Relaxed structures: Mg3CdH5F3

One point defect at a time was put into Mg3CdH5F3: F vacancy (site 3 of 3); H vacancy (site 2 of 2). The perfect cell has 24 atoms. Its lattice was held, and the atoms relaxed.

A neutral H vacancy (site 2 of 2) in Mg3CdH5F3 (Amm2), 24-atom cell, spin-polarized, relaxed in PBEsol (Quantum ESPRESSO):
{"group": "Imm2", "cell": {"a": 6.481, "b": 12.107, "c": 6.725}, "sites": [["Cd", "2a", 0, 0, 0.065], ["Cd", "2b", 0, 0.5, 0.0375], ["F", "2a", 0, 0, 0.6665], ["F", "2b", 0, 0.5, 0.6794], ["F", "4d", 0, 0.2504, 0.6963], ["F", "4d", 0, 0.2525, 0.2987], ["H", "2b", 0, 0.5, 0.3117], ["H", "8e", 0.1974, 0.1248, 0.9971], ["H", "8e", 0.1983, 0.3748, 0.9883], ["Mg", "4d", 0, 0.1287, 0.4998], ["Mg", "4d", 0, 0.2489, 0.9961], ["Mg", "4d", 0, 0.3747, 0.5016]]}
